Relaxed structures: FeIr6Pt

In FeIr6Pt, one Ir atom in 24 (next to 2 Fe, 8 Ir and 2 Pt) was replaced by Co, Ru or Ag. All runs used one cell of 32 atoms, in which the atoms and the lattice relaxed.

FeIr6Pt (P4/mmm), spin-polarized, relaxed in r2SCAN:
{"group": "P4/mmm", "cell": {"a": 3.844, "c": 7.652}, "sites": [["Fe", "1a", 0, 0, 0], ["Ir", "1c", 0.5, 0.5, 0], ["Ir", "1d", 0.5, 0.5, 0.5], ["Ir", "4i", 0, 0.5, 0.2444], ["Pt", "1b", 0, 0, 0.5]]}

FeIr6Pt (P4/mmm), spin-polarized, relaxed in HSE06:
{"group": "P4/mmm", "cell": {"a": 3.83, "c": 7.658}, "sites": [["Fe", "1a", 0, 0, 0], ["Ir", "1c", 0.5, 0.5, 0], ["Ir", "1d", 0.5, 0.5, 0.5], ["Ir", "4i", 0, 0.5, 0.2466], ["Pt", "1b", 0, 0, 0.5]]}

Co substituting for Ir (next to 2 Fe, 8 Ir and 2 Pt) in FeIr6Pt (P4/mmm), 1 in 24, spin-polarized, relaxed in r2SCAN:
32
Lattice="0 7.6919 0 -7.6426 0 0 3.8213 3.8459 7.6546" pbc="T T T"
Fe -3.821 0.001 0.001
Ir -5.779 1.923 0.026
Ir -1.864 1.923 0.026
Fe -3.821 3.845 0.001
Ir -3.821 1.923 1.861
Co 0 1.923 1.927
Ir -5.744 3.842 1.869
Ir -1.899 3.842 1.869
Ir -3.821 5.769 1.873
Ir 0 5.769 1.868
Ir -5.744 7.696 1.869
Ir -1.899 7.696 1.869
Ir -5.736 1.923 3.812
Ir -1.907 1.923 3.812
Pt -3.821 3.849 3.822
Pt 0 3.823 3.801
Ir -1.886 5.769 3.846
Ir 1.886 5.769 3.846
Pt -3.821 7.689 3.822
Pt 0 7.714 3.801
Ir -1.906 3.848 5.78
Ir 1.906 3.848 5.78
Ir -3.821 5.769 5.773
Ir 0 5.769 5.841
Ir -1.906 7.689 5.78
Ir 1.906 7.689 5.78
Ir -3.821 9.615 5.775
Ir 0 9.615 5.772
Fe -3.821 7.711 7.64
Ir -1.91 9.615 7.645
Ir 1.91 9.615 7.645
Fe -3.821 11.518 7.64

Co substituting for Ir (next to 2 Fe, 8 Ir and 2 Pt) in FeIr6Pt (P4/mmm), 1 in 24, spin-polarized, relaxed in PBEsol (doubtful):
32
Lattice="0 7.6042 0 -7.5966 0 0 3.7983 3.8021 7.5916" pbc="T T T"
Ir -5.739 1.901 0.028
Ir -1.858 1.901 0.028
Ir -3.798 1.901 1.823
Ir -5.711 3.791 1.845
Ir -1.886 3.791 1.845
Ir -3.798 5.703 1.83
Ir 0 5.703 1.832
Ir -5.711 7.615 1.845
Ir -1.886 7.615 1.845
Co 0 1.901 1.861
Ir -1.891 1.901 3.779
Ir 1.891 1.901 3.779
Pt -3.798 3.804 3.794
Pt 0 3.782 3.775
Ir -1.884 5.703 3.805
Ir 1.884 5.703 3.805
Pt -3.798 7.602 3.794
Pt 0 7.625 3.775
Ir -1.895 3.804 5.747
Ir 1.895 3.804 5.747
Ir -1.895 7.602 5.747
Ir 1.895 7.602 5.747
Ir -3.798 5.703 5.755
Ir 0 5.703 5.788
Ir -3.798 9.505 5.752
Ir 0 9.505 5.754
Fe 0 3.803 7.59
Fe -3.798 7.614 7.587
Fe 0 7.603 7.59
Ir -1.903 9.505 7.586
Ir 1.903 9.505 7.586
Fe -3.798 11.397 7.587

Co substituting for Ir (next to 2 Fe, 8 Ir and 2 Pt) in FeIr6Pt (P4/mmm), 1 in 24, spin-polarized, relaxed in HSE06:
32
Lattice="0 7.6758 0 -7.6246 0 0 3.8123 3.8379 7.6617" pbc="T T T"
Ir -5.743 1.919 0.014
Ir -1.882 1.919 0.014
Ir -3.812 1.919 1.891
Co 0 1.919 1.919
Ir -5.707 3.848 1.897
Ir -1.917 3.848 1.897
Ir -3.812 5.757 1.879
Ir 0 5.757 1.889
Ir -5.707 7.666 1.897
Ir -1.917 7.666 1.897
Ir -5.711 1.919 3.824
Ir -1.914 1.919 3.824
Pt -3.812 3.844 3.826
Pt 0 3.816 3.8
Pt -3.812 7.669 3.826
Pt 0 7.698 3.8
Ir -1.877 5.757 3.855
Ir 1.877 5.757 3.855
Ir 0 9.595 5.746
Ir -1.901 3.837 5.769
Ir 1.901 3.837 5.769
Ir -3.812 5.757 5.766
Ir 0 5.757 5.837
Ir -1.901 7.676 5.769
Ir 1.901 7.676 5.769
Ir -3.812 9.595 5.782
Fe -3.812 7.702 7.646
Ir -1.903 9.595 7.649
Ir 1.903 9.595 7.649
Fe -3.812 11.487 7.646
Fe 0 3.841 7.653
Fe 0 7.672 7.653

Ru substituting for Ir (next to 2 Fe, 8 Ir and 2 Pt) in FeIr6Pt (P4/mmm), 1 in 24, spin-polarized, relaxed in r2SCAN (doubtful):
32
Lattice="0 7.6861 0 -7.6817 0 0 3.8408 3.8431 7.649" pbc="T T T"
Ir -5.778 1.922 0.006
Ir -1.903 1.922 0.006
Fe -3.841 3.844 0.002
Fe -3.841 7.685 0.002
Ir -3.841 1.922 1.861
Ru 0 1.922 1.886
Ir -5.769 3.839 1.871
Ir -1.913 3.839 1.871
Ir -3.841 5.765 1.871
Ir 0 5.765 1.865
Ir -5.769 7.691 1.871
Ir -1.913 7.691 1.871
Ir -5.762 1.922 3.818
Ir -1.92 1.922 3.818
Pt -3.841 3.843 3.823
Pt 0 3.83 3.811
Ir -1.913 5.765 3.829
Ir 1.913 5.765 3.829
Pt -3.841 7.686 3.823
Pt 0 7.699 3.811
Ir -1.918 3.844 5.779
Ir 1.918 3.844 5.779
Ir -3.841 5.765 5.778
Ir 0 5.765 5.791
Ir -1.918 7.685 5.779
Ir 1.918 7.685 5.779
Ir -3.841 9.608 5.785
Ir 0 9.608 5.778
Fe 3.841 3.845 7.648
Fe 3.841 7.684 7.648
Ir -1.917 9.608 7.648
Ir 1.917 9.608 7.648

Ru substituting for Ir (next to 2 Fe, 8 Ir and 2 Pt) in FeIr6Pt (P4/mmm), 1 in 24, spin-polarized, relaxed in PBEsol (doubtful):
32
Lattice="0 7.6087 0 -7.6214 0 0 3.8107 3.8044 7.6047" pbc="T T T"
Fe 0 0.008 0.006
Ir -5.729 1.902 0.006
Ir -1.892 1.902 0.006
Fe -3.811 3.805 0.002
Fe 0 3.797 0.006
Ir -5.714 5.707 0
Ir -1.908 5.707 0
Fe -3.811 7.608 0.002
Ir -3.811 1.902 1.83
Ru 0 1.902 1.845
Ir -5.723 3.799 1.848
Ir -1.898 3.799 1.848
Ir -3.811 5.707 1.838
Ir 0 5.707 1.833
Ir -5.723 7.615 1.848
Ir -1.898 7.615 1.848
Ir -1.902 1.902 3.796
Ir 1.902 1.902 3.796
Pt -3.811 3.803 3.801
Pt 0 3.796 3.792
Ir -1.901 5.707 3.803
Ir 1.901 5.707 3.803
Pt -3.811 7.61 3.801
Pt 0 7.617 3.792
Ir -1.904 3.805 5.756
Ir 1.904 3.805 5.756
Ir -3.811 5.707 5.769
Ir 0 5.707 5.772
Ir -1.904 7.608 5.756
Ir 1.904 7.608 5.756
Ir -3.811 9.511 5.771
Ir 0 9.511 5.77

Ag substituting for Ir (next to 2 Fe, 8 Ir and 2 Pt) in FeIr6Pt (P4/mmm), 1 in 24, spin-polarized, relaxed in r2SCAN:
32
Lattice="0 7.7088 0 -7.691 0 0 3.8455 3.8544 7.6695" pbc="T T T"
Ir -3.845 1.927 1.886
Ag 0 1.927 1.85
Ir -5.727 3.885 1.88
Ir -1.964 3.885 1.88
Ir -3.845 5.782 1.862
Ir 0 5.782 1.874
Ir -5.727 7.678 1.88
Ir -1.964 7.678 1.88
Pt -3.845 3.866 3.843
Pt 0 3.856 3.837
Pt -3.845 7.697 3.843
Pt 0 7.707 3.837
Ir -1.906 5.782 3.851
Ir 1.906 5.782 3.851
Ir -5.744 9.636 3.855
Ir -1.947 9.636 3.855
Ir -1.919 3.853 5.796
Ir 1.919 3.853 5.796
Ir -3.845 5.782 5.818
Ir 0 5.782 5.816
Ir -1.919 7.71 5.796
Ir 1.919 7.71 5.796
Ir -3.845 9.636 5.794
Ir 0 9.636 5.765
Fe -3.845 7.754 7.639
Fe -3.845 11.518 7.639
Fe 0 3.855 7.666
Ir -1.881 5.782 7.66
Ir 1.881 5.782 7.66
Fe 0 7.708 7.666
Ir -1.923 9.636 7.66
Ir 1.923 9.636 7.66

Ag substituting for Ir (next to 2 Fe, 8 Ir and 2 Pt) in FeIr6Pt (P4/mmm), 1 in 24, spin-polarized, relaxed in PBEsol:
32
Lattice="0 7.6433 0 -7.6352 0 0 3.8176 3.8216 7.6165" pbc="T T T"
Ag 0 1.911 1.822
Ir -3.818 5.732 1.829
Ir 0 5.732 1.848
Ir -3.818 1.911 1.863
Ir -5.691 3.848 1.852
Ir -1.945 3.848 1.852
Ir -5.691 7.617 1.852
Ir -1.945 7.617 1.852
Pt -3.818 3.832 3.819
Pt 0 3.823 3.813
Ir -1.898 5.732 3.819
Ir 1.898 5.732 3.819
Pt -3.818 7.633 3.819
Pt 0 7.642 3.813
Ir -5.708 9.554 3.828
Ir -1.928 9.554 3.828
Ir -1.908 3.823 5.773
Ir 1.908 3.823 5.773
Ir -3.818 5.732 5.799
Ir 0 5.732 5.771
Ir -1.908 7.642 5.773
Ir 1.908 7.642 5.773
Ir -3.818 9.554 5.767
Ir 0 9.554 5.755
Fe 0 3.836 7.615
Ir -1.846 5.732 7.605
Ir 1.846 5.732 7.605
Fe 0 7.629 7.615
Fe -3.818 7.708 7.582
Ir -1.912 9.554 7.607
Ir 1.912 9.554 7.607
Fe -3.818 11.4 7.582

Ag substituting for Ir (next to 2 Fe, 8 Ir and 2 Pt) in FeIr6Pt (P4/mmm), 1 in 24, spin-polarized, relaxed in HSE06:
32
Lattice="0 7.6918 0 -7.6604 0 0 3.8302 3.8459 7.6702" pbc="T T T"
Ir -3.83 1.923 1.906
Ag 0 1.923 1.858
Ir -5.702 3.879 1.896
Ir -1.959 3.879 1.896
Ir -3.83 5.769 1.875
Ir 0 5.769 1.893
Ir -5.702 7.659 1.896
Ir -1.959 7.659 1.896
Pt 0 3.846 3.837
Pt -3.83 3.856 3.84
Pt -3.83 7.682 3.84
Pt 0 7.691 3.837
Ir -1.895 5.769 3.856
Ir 1.895 5.769 3.856
Ir -5.72 9.615 3.855
Ir -1.94 9.615 3.855
Ir 0 9.615 5.744
Ir -1.911 3.845 5.781
Ir 1.911 3.845 5.781
Ir -3.83 5.769 5.793
Ir 0 5.769 5.825
Ir -1.911 7.693 5.781
Ir 1.911 7.693 5.781
Ir -3.83 9.615 5.776
Fe -3.83 7.735 7.639
Fe -3.83 11.494 7.639
Fe 0 3.846 7.662
Ir -1.879 5.769 7.664
Ir 1.879 5.769 7.664
Fe 0 7.692 7.662
Ir -1.914 9.615 7.662
Ir 1.914 9.615 7.662
